Relaxed structures: GeTe

In strained GeTe, one Te atom in 16 was replaced by As, Sb or Bi. All runs used one cell of 32 atoms, in which the atoms and the lattice normal to the strained plane relaxed.

As substituting for Te in GeTe (R3m), under +1% of biaxial strain in the (0001) plane, 1 in 16, relaxed in PBEsol (GPAW):
{"group": "R3m", "cell": {"a": 16.789, "c": 10.168}, "sites": [["As", "3a", 0, 0, 0.5143], ["Ge", "3a", 0, 0, 0.0026], ["Ge", "9b", 0.0747, 0.1494, 0.6566], ["Ge", "9b", 0.1646, 0.0823, 0.3388], ["Ge", "9b", 0.1669, 0.3338, 0.3358], ["Ge", "18c", 0.0021, 0.2518, 0.0023], ["Te", "9b", 0.0834, 0.1668, 0.1871], ["Te", "9b", 0.1667, 0.0834, 0.8539], ["Te", "9b", 0.1677, 0.3355, 0.8537], ["Te", "18c", 0.0002, 0.249, 0.5213]]}

Sb substituting for Te in GeTe (R3m), under +1% of biaxial strain in the (0001) plane, 1 in 16, relaxed in PBEsol (GPAW):
{"group": "R3m", "cell": {"a": 16.789, "c": 10.226}, "sites": [["Ge", "3a", 0, 0, 0.0005], ["Ge", "9b", 0.0805, 0.161, 0.6636], ["Ge", "9b", 0.164, 0.082, 0.3372], ["Ge", "9b", 0.1668, 0.3336, 0.3343], ["Ge", "18c", 0.0009, 0.2507, 0.0014], ["Sb", "3a", 0, 0, 0.5149], ["Te", "9b", 0.0834, 0.1668, 0.1869], ["Te", "9b", 0.1666, 0.0833, 0.8534], ["Te", "9b", 0.1668, 0.3336, 0.8539], ["Te", "18c", 0, 0.2497, 0.5206]]}

Bi substituting for Te in GeTe (R3m), under +1% of biaxial strain in the (0001) plane, 1 in 16, relaxed in PBEsol (GPAW):
{"group": "R3m", "cell": {"a": 16.789, "c": 10.274}, "sites": [["Bi", "3a", 0, 0, 0.5153], ["Ge", "3a", 0, 0, 0.9997], ["Ge", "9b", 0.0826, 0.1652, 0.6662], ["Ge", "9b", 0.1656, 0.0828, 0.3345], ["Ge", "9b", 0.1668, 0.3336, 0.3337], ["Ge", "18c", 0.0004, 0.2503, 0.0013], ["Te", "9b", 0.0006, 0.5003, 0.5207], ["Te", "9b", 0.0835, 0.1671, 0.1867], ["Te", "9b", 0.1667, 0.0833, 0.854], ["Te", "18c", 0.0001, 0.2501, 0.521]]}
